Relaxed structures: Mg2CuAl

The outermost plane of Mg on both faces of a (0001) film of Mg2CuAl was replaced by Ca, Zn or Cd. The film has 12 atoms in its cell. They relaxed, at the in-plane lattice that an earlier step gave it.

A (0001) film of Mg2CuAl, about 13 Å thick (on the ordered crystal's own axes), relaxed in PBEsol (our DFT code):
12
Lattice="4.3501 0 0 -2.1751 3.7673 0 0 0 24.2433" pbc="T T F"
Mg 0 2.512 6.537
Al 0 0 7.932
Cu 2.175 1.256 7.926
Mg 0 2.512 9.352
Mg 2.175 1.256 10.698
Al 0 0 12.122
Cu 0 2.512 12.122
Mg 2.175 1.256 13.545
Mg 0 2.512 14.891
Al 0 0 16.311
Cu 2.175 1.256 16.317
Mg 0 2.512 17.707

A (0001) film of Mg2CuAl, about 13 Å thick (on the ordered crystal's own axes), relaxed in r2SCAN (VASP):
12
Lattice="4.3501 0 0 -2.1751 3.7673 0 0 0 24.2433" pbc="T T F"
Mg 0 2.512 6.545
Al 0 0 7.919
Cu 2.175 1.256 7.916
Mg 0 2.512 9.341
Mg 2.175 1.256 10.701
Al 0 0 12.122
Cu 0 2.512 12.122
Mg 2.175 1.256 13.542
Mg 0 2.512 14.902
Al 0 0 16.325
Cu 2.175 1.256 16.327
Mg 0 2.512 17.698

A (0001) film of Mg2CuAl, about 13 Å thick (on the ordered crystal's own axes), with Ca for the outermost Mg, relaxed in PBEsol (our DFT code):
12
Lattice="4.3501 0 0 -2.1751 3.7673 0 0 0 24.17" pbc="T T F"
Ca 0 2.512 6.057
Al 0 0 7.915
Cu 2.175 1.256 7.928
Mg 0 2.512 9.241
Mg 2.175 1.256 10.66
Al 0 0 12.085
Cu 0 2.512 12.085
Mg 2.175 1.256 13.51
Mg 0 2.512 14.929
Cu 2.175 1.256 16.242
Al 0 0 16.255
Ca 0 2.512 18.113

A (0001) film of Mg2CuAl, about 13 Å thick (on the ordered crystal's own axes), with Ca for the outermost Mg, relaxed in r2SCAN (VASP):
12
Lattice="4.3501 0 0 -2.1751 3.7673 0 0 0 24.17" pbc="T T F"
Ca 0 2.512 6.006
Al 0 0 7.919
Cu 2.175 1.256 7.927
Mg 0 2.512 9.225
Mg 2.175 1.256 10.663
Al 0 0 12.085
Cu 0 2.512 12.085
Mg 2.175 1.256 13.507
Mg 0 2.512 14.945
Cu 2.175 1.256 16.243
Al 0 0 16.251
Ca 0 2.512 18.164

A (0001) film of Mg2CuAl, about 13 Å thick (on the ordered crystal's own axes), with Ca for the outermost Mg, relaxed in LDA (CP2K):
12
Lattice="4.3501 0 0 -2.1751 3.7673 0 0 0 24.17" pbc="T T F"
Ca 0 2.512 6.081
Al 0 0 7.894
Cu 2.175 1.256 7.942
Mg 0 2.512 9.244
Mg 2.175 1.256 10.669
Al 0 0 12.085
Cu 0 2.512 12.085
Mg 2.175 1.256 13.501
Mg 0 2.512 14.926
Cu 2.175 1.256 16.228
Al 0 0 16.276
Ca 0 2.512 18.089

A (0001) film of Mg2CuAl, about 13 Å thick (on the ordered crystal's own axes), with Zn for the outermost Mg, relaxed in PBEsol (our DFT code):
12
Lattice="4.3501 0 0 -2.1751 3.7673 0 0 0 24.17" pbc="T T F"
Zn 0 2.512 6.776
Al 0 0 7.605
Cu 2.175 1.256 7.799
Mg 0 2.512 9.333
Mg 2.175 1.256 10.661
Al 0 0 12.085
Cu 0 2.512 12.085
Mg 2.175 1.256 13.509
Mg 0 2.512 14.837
Cu 2.175 1.256 16.371
Al 0 0 16.565
Zn 0 2.512 17.394

A (0001) film of Mg2CuAl, about 13 Å thick (on the ordered crystal's own axes), with Zn for the outermost Mg, relaxed in r2SCAN (VASP):
12
Lattice="4.3501 0 0 -2.1751 3.7673 0 0 0 24.17" pbc="T T F"
Zn 0 2.512 6.771
Al 0 0 7.588
Cu 2.175 1.256 7.791
Mg 0 2.512 9.319
Mg 2.175 1.256 10.668
Al 0 0 12.085
Cu 0 2.512 12.085
Mg 2.175 1.256 13.502
Mg 0 2.512 14.851
Cu 2.175 1.256 16.379
Al 0 0 16.582
Zn 0 2.512 17.399

A (0001) film of Mg2CuAl, about 13 Å thick (on the ordered crystal's own axes), with Zn for the outermost Mg, relaxed in LDA (CP2K):
12
Lattice="4.3501 0 0 -2.1751 3.7673 0 0 0 24.17" pbc="T T F"
Zn 0 2.512 6.813
Al 0 0 7.505
Cu 2.175 1.256 7.778
Mg 0 2.512 9.335
Mg 2.175 1.256 10.668
Al 0 0 12.085
Cu 0 2.512 12.085
Mg 2.175 1.256 13.502
Mg 0 2.512 14.835
Cu 2.175 1.256 16.392
Al 0 0 16.664
Zn 0 2.512 17.357

A (0001) film of Mg2CuAl, about 13 Å thick (on the ordered crystal's own axes), with Cd for the outermost Mg, relaxed in PBEsol (our DFT code):
12
Lattice="4.3501 0 0 -2.1751 3.7673 0 0 0 24.17" pbc="T T F"
Cd 0 2.512 6.531
Al 0 0 7.799
Cu 2.175 1.256 7.904
Mg 0 2.512 9.316
Mg 2.175 1.256 10.667
Al 0 0 12.085
Cu 0 2.512 12.085
Mg 2.175 1.256 13.503
Mg 0 2.512 14.854
Cu 2.175 1.256 16.266
Al 0 0 16.371
Cd 0 2.512 17.639

A (0001) film of Mg2CuAl, about 13 Å thick (on the ordered crystal's own axes), with Cd for the outermost Mg, relaxed in r2SCAN (VASP):
12
Lattice="4.3501 0 0 -2.1751 3.7673 0 0 0 24.17" pbc="T T F"
Cd 0 2.512 6.5
Al 0 0 7.794
Cu 2.175 1.256 7.904
Mg 0 2.512 9.292
Mg 2.175 1.256 10.67
Al 0 0 12.085
Cu 0 2.512 12.085
Mg 2.175 1.256 13.5
Mg 0 2.512 14.878
Cu 2.175 1.256 16.266
Al 0 0 16.376
Cd 0 2.512 17.67
